Relaxed structures: Sr3V2O8

In Sr3V2O8, one O atom in 32 (5-fold site) was replaced by P or S. All runs used one cell of 52 atoms, in which the atoms and the lattice relaxed.

Sr3V2O8 (R-3m), relaxed in r2SCAN+D3(BJ)-ATM:
{"group": "R-3m", "cell": {"a": 5.585, "c": 20.09}, "sites": [["O", "6c", 0, 0, 0.3218], ["O", "18h", 0.0007, 0.5004, 0.2318], ["Sr", "3a", 0, 0, 0], ["Sr", "6c", 0, 0, 0.202], ["V", "6c", 0, 0, 0.406]]}

Sr3V2O8 (R-3m), relaxed in HISS:
{"group": "R-3m", "cell": {"a": 5.605, "c": 19.93}, "sites": [["O", "6c", 0, 0, 0.3223], ["O", "18h", 0.0047, 0.5024, 0.2324], ["Sr", "3a", 0, 0, 0], ["Sr", "6c", 0, 0, 0.2014], ["V", "6c", 0, 0, 0.4059]]}

P substituting for O (5-fold site) in Sr3V2O8 (R-3m), 1 in 32, spin-polarized, relaxed in HSE06:
52
Lattice="5.697 3.2288 -6.6208 0.0523 -6.5482 -6.6208 -5.9392 3.429 -6.727" pbc="T T T"
O -1.656 -0.663 -18.059
O -0.254 1.765 -18.059
O 1.35 -0.78 -17.853
Sr -0.198 0.114 -15.931
O 0.98 -2.143 -15.189
O 2.346 0.223 -15.189
V -3.011 -1.599 -14.775
V -0.12 3.407 -14.775
V 2.351 -1.357 -14.591
O -0.464 0.268 -13.533
Sr -2.869 1.656 -13.363
O -3.131 -1.59 -13.096
O -0.188 3.506 -13.096
O 2.435 -1.406 -12.939
V -0.206 0.119 -11.881
O 1.493 -4.146 -11.354
O -0.231 -1.516 -11.399
O 4.338 0.78 -11.354
O -4.504 0.967 -11.377
O 1.198 0.958 -11.399
O -3.09 3.418 -11.377
O -1.584 -3.953 -11.209
O -1.566 0.904 -11.184
O 2.632 3.348 -11.209
Sr 3.111 -1.796 -10.69
Sr -2.874 -1.566 -10.653
Sr -0.081 3.272 -10.653
Sr 0.157 -3.155 -9.348
Sr 2.811 1.441 -9.348
Sr -3.041 1.755 -9.287
O 2.973 -3.419 -8.663
O -1.352 -0.852 -8.696
O 4.448 -0.865 -8.663
O -4.352 -0.525 -8.665
O 0.061 1.597 -8.696
O -1.721 4.032 -8.665
O 1.434 -0.828 -8.638
V 0.01 -0.006 -8.122
O 0.148 -3.211 -6.92
O 2.855 1.477 -6.92
O -2.962 1.71 -6.823
Sr -2.865 -1.397 -6.641
Sr -5.621 3.245 -6.624
Sr -0.223 3.179 -6.641
O -0.166 0.096 -6.456
V 0.059 -3.27 -5.264
V 2.862 1.584 -5.264
V -2.991 1.727 -5.138
Sr 0.288 -0.166 -4.123
P -1.577 0.91 -2.083
O 0.157 -1.67 -2.02
O 1.525 0.699 -2.02

P substituting for O (5-fold site) in Sr3V2O8 (R-3m), 1 in 32, spin-polarized, relaxed in PBEsol:
52
Lattice="5.6482 3.2023 -6.6223 0.0509 -6.4926 -6.6223 -5.8211 3.3608 -6.6901" pbc="T T T"
O -1.541 -0.696 -17.993
O -0.168 1.683 -17.993
O 1.372 -0.792 -17.803
Sr -0.16 0.092 -15.904
O 0.975 -2.149 -15.188
O 2.349 0.231 -15.188
V -2.942 -1.62 -14.747
V -0.068 3.358 -14.747
V 2.362 -1.364 -14.587
O -0.43 0.248 -13.518
Sr -2.761 1.594 -13.324
O -3.068 -1.619 -13.053
O -0.132 3.466 -13.053
O 2.445 -1.412 -12.917
V -0.138 0.079 -11.855
O -0.155 -1.566 -11.368
O 1.279 0.917 -11.368
O 1.475 -4.125 -11.333
O 4.31 0.785 -11.333
O -4.356 0.913 -11.325
O -2.968 3.316 -11.325
O -1.496 -3.941 -11.173
O 2.665 3.266 -11.173
O -1.498 0.865 -11.142
Sr 3.044 -1.758 -10.676
Sr -2.833 -1.572 -10.633
Sr -0.056 3.24 -10.633
Sr 0.184 -3.158 -9.334
Sr 2.827 1.419 -9.334
Sr -2.942 1.698 -9.252
O 2.933 -3.364 -8.68
O -1.331 -0.87 -8.71
O 4.38 -0.858 -8.68
O 0.088 1.588 -8.71
O 1.468 -0.847 -8.629
O -4.237 -0.531 -8.647
O -1.659 3.935 -8.647
V 0.034 -0.02 -8.124
O 0.148 -3.199 -6.925
O 2.844 1.471 -6.925
O -2.912 1.681 -6.803
Sr -2.787 -1.405 -6.628
Sr -0.177 3.116 -6.628
Sr -5.514 3.183 -6.587
O -0.178 0.103 -6.446
V 0.075 -3.255 -5.251
V 2.856 1.563 -5.251
V -2.918 1.685 -5.102
Sr 0.289 -0.167 -4.138
P -1.545 0.892 -2.125
O 0.115 -1.617 -2.041
O 1.458 0.709 -2.041

P substituting for O (5-fold site) in Sr3V2O8 (R-3m), 1 in 32, spin-polarized, relaxed in r2SCAN:
52
Lattice="5.6864 3.2173 -6.6693 0.0569 -6.5332 -6.6693 -5.8553 3.3806 -6.7314" pbc="T T T"
O -1.538 -0.722 -18.146
O -0.144 1.693 -18.146
O 1.423 -0.821 -17.917
Sr -0.156 0.09 -16.022
O 1.01 -2.172 -15.307
O 2.386 0.211 -15.307
V -2.942 -1.623 -14.851
V -0.065 3.36 -14.851
V 2.374 -1.371 -14.683
O -0.395 0.228 -13.609
Sr -2.821 1.628 -13.422
O -3.06 -1.635 -13.156
O -0.114 3.467 -13.156
O 2.403 -1.388 -13.012
V -0.141 0.081 -11.94
O 1.515 -4.136 -11.42
O -0.171 -1.559 -11.434
O 4.339 0.756 -11.42
O -4.392 0.914 -11.379
O 1.265 0.927 -11.434
O -2.987 3.347 -11.379
O -1.481 -3.996 -11.256
O 2.72 3.28 -11.256
O -1.508 0.871 -11.247
Sr 3.069 -1.772 -10.772
Sr -2.85 -1.575 -10.712
Sr -0.061 3.256 -10.712
Sr 0.19 -3.168 -9.394
Sr 2.839 1.419 -9.394
Sr -2.941 1.698 -9.309
O 2.954 -3.387 -8.742
O 4.41 -0.865 -8.742
O -1.354 -0.849 -8.75
O 1.452 -0.838 -8.712
O -4.285 -0.563 -8.707
O 0.058 1.597 -8.75
O -1.655 3.993 -8.707
V 0.025 -0.015 -8.174
O 0.196 -3.171 -6.961
O 2.844 1.416 -6.961
O -2.929 1.691 -6.836
Sr -2.833 -1.431 -6.668
Sr -0.177 3.169 -6.668
Sr -5.497 3.174 -6.628
O -0.139 0.08 -6.491
V 0.085 -3.27 -5.29
V 2.874 1.561 -5.29
V -2.914 1.682 -5.133
Sr 0.268 -0.154 -4.147
O 0.132 -1.652 -2.055
O 1.497 0.711 -2.055
P -1.546 0.893 -2.044

P substituting for O (5-fold site) in Sr3V2O8 (R-3m), 1 in 32, spin-polarized, relaxed in r2SCAN+D3(BJ)-ATM:
52
Lattice="5.6649 3.2061 -6.6636 0.0559 -6.509 -6.6636 -5.8141 3.3568 -6.7153" pbc="T T T"
O -1.503 -0.735 -18.121
O -0.115 1.669 -18.121
O 1.437 -0.83 -17.886
Sr -0.148 0.085 -16.006
O 1.016 -2.176 -15.297
O 2.393 0.208 -15.297
V -2.917 -1.623 -14.831
V -0.052 3.338 -14.831
V 2.371 -1.369 -14.667
O -0.376 0.217 -13.596
Sr -2.806 1.62 -13.401
O -3.03 -1.643 -13.135
O -0.092 3.446 -13.135
O 2.385 -1.377 -12.995
V -0.125 0.072 -11.926
O 1.513 -4.116 -11.407
O -0.156 -1.565 -11.413
O 4.321 0.748 -11.407
O 1.277 0.917 -11.413
O -4.352 0.897 -11.35
O -2.953 3.32 -11.35
O -1.446 -3.999 -11.236
O -1.491 0.861 -11.236
O 2.74 3.252 -11.236
Sr 3.039 -1.754 -10.761
Sr -2.837 -1.571 -10.698
Sr -0.058 3.242 -10.698
Sr 0.192 -3.162 -9.38
Sr 2.834 1.414 -9.38
Sr -2.908 1.679 -9.291
O 2.937 -3.365 -8.737
O 4.383 -0.861 -8.737
O -1.352 -0.845 -8.74
O 1.452 -0.838 -8.712
O -4.256 -0.573 -8.697
O 0.056 1.593 -8.74
O -1.631 3.972 -8.697
V 0.029 -0.017 -8.165
O 0.206 -3.149 -6.953
O 2.83 1.396 -6.953
O -2.904 1.677 -6.821
Sr -2.817 -1.436 -6.658
Sr -0.165 3.158 -6.658
Sr -5.447 3.145 -6.611
O -0.127 0.073 -6.482
V 0.089 -3.259 -5.283
V 2.867 1.552 -5.283
V -2.881 1.663 -5.118
Sr 0.256 -0.148 -4.141
O 0.123 -1.641 -2.057
O 1.483 0.714 -2.057
P -1.529 0.883 -2.021

P substituting for O (5-fold site) in Sr3V2O8 (R-3m), 1 in 32, spin-polarized, relaxed in HISS:
52
Lattice="5.672 3.2122 -6.5984 0.0542 -6.5182 -6.5984 -5.8891 3.4 -6.6891" pbc="T T T"
O -1.613 -0.686 -17.992
O -0.213 1.74 -17.992
O 1.383 -0.799 -17.766
Sr -0.187 0.108 -15.882
O 0.992 -2.143 -15.142
O 2.352 0.213 -15.142
V -2.976 -1.601 -14.715
V -0.101 3.378 -14.715
V 2.34 -1.351 -14.533
O -0.429 0.248 -13.478
Sr -2.863 1.653 -13.31
O -3.093 -1.606 -13.047
O -0.156 3.481 -13.047
O 2.395 -1.383 -12.889
V -0.187 0.108 -11.835
O 1.504 -4.128 -11.319
O -0.221 -1.514 -11.343
O 4.327 0.762 -11.319
O -4.457 0.944 -11.306
O 1.201 0.949 -11.343
O -3.046 3.388 -11.306
O -1.54 -3.965 -11.159
O -1.541 0.89 -11.152
O 2.663 3.316 -11.159
Sr 3.087 -1.782 -10.654
Sr -2.857 -1.558 -10.604
Sr -0.079 3.253 -10.604
Sr 0.168 -3.142 -9.317
Sr 2.805 1.426 -9.317
Sr -2.996 1.729 -9.247
O -1.347 -0.839 -8.654
O 0.053 1.586 -8.654
O 2.956 -3.401 -8.637
O 4.423 -0.859 -8.637
O 1.425 -0.823 -8.625
O -4.322 -0.538 -8.627
O -1.696 4.012 -8.627
V 0.014 -0.008 -8.092
O 0.184 -3.176 -6.888
O 2.842 1.428 -6.888
O -2.94 1.697 -6.78
Sr -2.858 -1.405 -6.61
Sr -5.544 3.201 -6.583
Sr -0.212 3.178 -6.61
O -0.135 0.078 -6.434
V 0.072 -3.256 -5.245
V 2.856 1.565 -5.245
V -2.948 1.702 -5.103
Sr 0.273 -0.158 -4.095
O 0.154 -1.666 -2.019
O 1.52 0.7 -2.019
P -1.559 0.9 -2.014

S substituting for O (5-fold site) in Sr3V2O8 (R-3m), 1 in 32, relaxed in HSE06:
52
Lattice="5.6795 3.2217 -6.6532 0.0497 -6.5294 -6.6532 -5.8455 3.3749 -6.7177" pbc="T T T"
O -1.536 -0.738 -18.115
O -0.129 1.7 -18.115
O 1.468 -0.848 -17.854
Sr -0.118 0.068 -15.986
O 1.185 -2.268 -15.3
O 2.557 0.108 -15.3
V -2.923 -1.589 -14.824
V -0.085 3.326 -14.824
V 2.498 -1.442 -14.657
O -0.295 0.17 -13.584
Sr -0.101 -3.245 -13.302
Sr 2.759 1.71 -13.302
O -3.032 -1.645 -13.143
O -0.091 3.448 -13.143
O 2.335 -1.348 -13.006
V -0.175 0.101 -11.914
O 1.533 -4.059 -11.391
O -0.239 -1.517 -11.37
O 4.282 0.702 -11.391
O 1.194 0.966 -11.37
O -1.432 -4.047 -11.281
O -4.441 0.927 -11.343
O -1.558 0.899 -11.299
O 2.789 3.264 -11.281
O -3.024 3.383 -11.343
Sr 3.06 -1.767 -10.758
Sr -2.861 -1.557 -10.707
Sr -0.082 3.256 -10.707
Sr 0.118 -3.171 -9.359
Sr 2.805 1.483 -9.359
Sr -2.956 1.706 -9.298
O 1.379 -0.796 -8.757
O 2.902 -3.35 -8.69
O -1.424 -0.788 -8.688
O 4.352 -0.838 -8.69
O -4.362 -0.703 -8.701
O -0.029 1.628 -8.688
O -1.572 4.129 -8.701
V -0.019 0.011 -8.154
O 0.181 -3.14 -6.928
O 2.81 1.413 -6.928
O -2.95 1.703 -6.829
Sr 2.861 -1.652 -6.691
Sr -5.429 3.134 -6.611
O -0.036 0.021 -6.481
V 0.056 -3.266 -5.272
V 2.857 1.585 -5.272
V -2.871 1.658 -5.142
Sr 0.183 -0.106 -4.112
O 0.173 -1.699 -2.064
O 1.558 0.7 -2.064
S -1.42 0.82 -1.845

S substituting for O (5-fold site) in Sr3V2O8 (R-3m), 1 in 32, relaxed in PBEsol:
52
Lattice="5.6152 3.2029 -6.6414 0.0339 -6.4644 -6.6414 -5.7616 3.3265 -6.7042" pbc="T T T"
O -1.496 -0.723 -18.063
O -0.122 1.657 -18.063
O 1.423 -0.822 -17.8
Sr -0.13 0.075 -15.956
V -2.895 -1.592 -14.801
V -0.068 3.303 -14.801
V 2.459 -1.42 -14.638
O -0.382 0.22 -13.573
Sr -2.804 1.619 -13.37
O -3.059 -1.604 -13.108
O -0.141 3.451 -13.108
O 2.284 -1.319 -12.971
V -0.141 0.081 -11.898
O -0.19 -1.551 -11.368
O 1.249 0.94 -11.368
O 1.473 -4.033 -11.302
O 4.23 0.741 -11.302
O -4.333 0.9 -11.341
O -2.946 3.302 -11.341
O -1.406 -3.995 -11.244
O -1.51 0.872 -11.219
O 2.757 3.215 -11.244
Sr 2.968 -1.713 -10.727
Sr -2.836 -1.549 -10.699
Sr -0.076 3.231 -10.699
Sr 0.094 -3.143 -9.331
Sr 2.769 1.49 -9.331
Sr -2.915 1.683 -9.275
O 2.871 -3.304 -8.706
O -1.384 -0.823 -8.731
O 1.418 -0.819 -8.692
O 4.297 -0.834 -8.706
O -4.248 -0.683 -8.668
O 0.021 1.61 -8.731
O -1.532 4.02 -8.668
O -3.095 -3.064 -8.65
O 1.106 4.212 -8.65
V -0.004 0.002 -8.149
O 0.054 -3.084 -6.924
O 2.698 1.495 -6.924
O -2.934 1.694 -6.827
Sr -2.766 -1.507 -6.639
Sr -5.351 3.089 -6.595
Sr -0.078 3.149 -6.639
O -0.158 0.091 -6.463
V 0.042 -3.234 -5.248
V 2.822 1.58 -5.248
V -2.835 1.637 -5.125
Sr 0.178 -0.103 -4.125
O 0.162 -1.652 -2.087
O 1.512 0.686 -2.087
S -1.387 0.801 -1.86

S substituting for O (5-fold site) in Sr3V2O8 (R-3m), 1 in 32, relaxed in r2SCAN:
52
Lattice="5.6693 3.2116 -6.6882 0.0533 -6.5156 -6.6882 -5.7876 3.3414 -6.7236" pbc="T T T"
O -1.44 -0.787 -18.181
O -0.038 1.641 -18.181
O 1.534 -0.886 -17.903
Sr -0.096 0.056 -16.057
V -2.88 -1.599 -14.883
V -0.055 3.294 -14.883
V 2.499 -1.443 -14.724
O -0.253 0.146 -13.644
Sr -0.094 -3.202 -13.361
Sr 2.726 1.683 -13.361
O -2.958 -1.703 -13.186
O -0.004 3.413 -13.186
O 2.279 -1.316 -13.065
V -0.147 0.085 -11.957
O 1.559 -4.022 -11.463
O 4.263 0.66 -11.463
O -0.221 -1.538 -11.391
O 1.221 0.961 -11.391
O -1.329 -4.101 -11.311
O -4.376 0.897 -11.331
O -1.538 0.888 -11.345
O 2.887 3.202 -11.311
O -2.965 3.342 -11.331
Sr 3.021 -1.744 -10.826
Sr -2.849 -1.55 -10.747
Sr -0.082 3.242 -10.747
Sr 0.141 -3.177 -9.391
Sr 2.822 1.466 -9.391
Sr -2.9 1.674 -9.314
O 1.388 -0.802 -8.85
O -4.323 -0.724 -8.752
O -1.534 4.106 -8.752
O 2.885 -3.317 -8.743
O -3.089 -3.104 -8.704
O -1.431 -0.788 -8.709
O 4.315 -0.84 -8.743
O -0.033 1.633 -8.709
O 1.143 4.227 -8.704
V 0 0 -8.193
O 0.264 -3.119 -6.961
O 2.833 1.33 -6.961
O -2.894 1.671 -6.839
Sr 2.782 -1.606 -6.728
Sr -5.331 3.078 -6.608
O 0.063 -0.036 -6.506
V 0.077 -3.269 -5.295
V 2.87 1.568 -5.295
V -2.798 1.615 -5.137
Sr 0.145 -0.083 -4.126
O 0.142 -1.678 -2.088
O 1.524 0.716 -2.088
S -1.409 0.813 -1.785

S substituting for O (5-fold site) in Sr3V2O8 (R-3m), 1 in 32, relaxed in r2SCAN+D3(BJ)-ATM:
52
Lattice="5.6396 3.2009 -6.6782 0.0478 -6.4844 -6.6782 -5.7592 3.325 -6.7179" pbc="T T T"
O -1.44 -0.776 -18.157
O -0.048 1.635 -18.157
O 1.506 -0.87 -17.877
Sr -0.109 0.063 -16.039
V -2.871 -1.593 -14.865
V -0.056 3.283 -14.865
V 2.481 -1.432 -14.704
O -0.297 0.171 -13.633
Sr -0.081 -3.235 -13.345
Sr 2.761 1.687 -13.345
O -2.97 -1.671 -13.169
O -0.038 3.408 -13.169
O 2.262 -1.306 -13.045
V -0.138 0.08 -11.949
O 1.533 -4.016 -11.423
O -0.202 -1.543 -11.391
O 4.244 0.681 -11.423
O 1.236 0.947 -11.391
O -1.337 -4.067 -11.286
O -4.339 0.889 -11.328
O -1.519 0.877 -11.311
O 2.854 3.192 -11.286
O -2.939 3.314 -11.328
Sr 2.98 -1.72 -10.805
Sr -2.839 -1.546 -10.739
Sr -0.081 3.232 -10.739
Sr 0.127 -3.159 -9.374
Sr 2.799 1.47 -9.374
Sr -2.885 1.666 -9.302
O 1.393 -0.804 -8.807
O 2.872 -3.301 -8.742
O -3.073 -3.085 -8.695
O -1.418 -0.794 -8.724
O 4.294 -0.837 -8.742
O -4.288 -0.718 -8.732
O -0.021 1.624 -8.724
O -1.522 4.072 -8.732
O 1.135 4.204 -8.695
V -0.004 0.002 -8.182
O 0.221 -3.09 -6.952
O 2.787 1.353 -6.952
O -2.882 1.664 -6.832
Sr 2.833 -1.636 -6.714
Sr -5.312 3.067 -6.603
O -0.018 0.01 -6.493
V 0.073 -3.25 -5.284
V 2.851 1.562 -5.284
V -2.792 1.612 -5.129
Sr 0.147 -0.085 -4.122
O 0.145 -1.666 -2.09
O 1.516 0.707 -2.09
S -1.397 0.806 -1.79

S substituting for O (5-fold site) in Sr3V2O8 (R-3m), 1 in 32, relaxed in HISS:
52
Lattice="5.6534 3.2057 -6.6284 0.0505 -6.4989 -6.6284 -5.8003 3.3488 -6.6816" pbc="T T T"
O -1.503 -0.756 -18.036
O -0.097 1.68 -18.036
O 1.487 -0.858 -17.775
Sr -0.112 0.065 -15.929
O 1.185 -2.259 -15.24
O 2.549 0.103 -15.24
V -2.897 -1.591 -14.759
V -0.07 3.304 -14.759
V 2.485 -1.435 -14.598
O -0.286 0.165 -13.524
Sr -0.09 -3.236 -13.249
Sr 2.757 1.696 -13.249
O -3.002 -1.649 -13.089
O -0.073 3.424 -13.089
O 2.316 -1.337 -12.959
V -0.158 0.091 -11.866
O 1.537 -4.043 -11.349
O -0.221 -1.516 -11.322
O 4.27 0.69 -11.349
O -4.399 0.907 -11.285
O 1.203 0.949 -11.322
O -2.985 3.356 -11.285
O -1.405 -4.046 -11.233
O -1.53 0.883 -11.249
O 2.802 3.239 -11.233
Sr 3.025 -1.746 -10.708
Sr -2.845 -1.552 -10.654
Sr -0.078 3.24 -10.654
Sr 0.126 -3.162 -9.325
Sr 2.801 1.472 -9.325
Sr -2.923 1.687 -9.258
O 2.888 -3.336 -8.66
O -1.406 -0.787 -8.651
O 1.379 -0.796 -8.724
O 4.333 -0.833 -8.66
O -4.328 -0.698 -8.659
O -0.021 1.611 -8.651
O -1.56 4.098 -8.659
V -0.009 0.005 -8.121
O 0.193 -3.124 -6.896
O 2.802 1.395 -6.896
O -2.924 1.688 -6.789
Sr 2.851 -1.646 -6.666
Sr -5.385 3.109 -6.571
O -0.026 0.015 -6.458
V 0.064 -3.254 -5.251
V 2.85 1.572 -5.251
V -2.839 1.639 -5.113
Sr 0.176 -0.102 -4.09
O 0.162 -1.69 -2.058
O 1.545 0.704 -2.058
S -1.417 0.818 -1.823
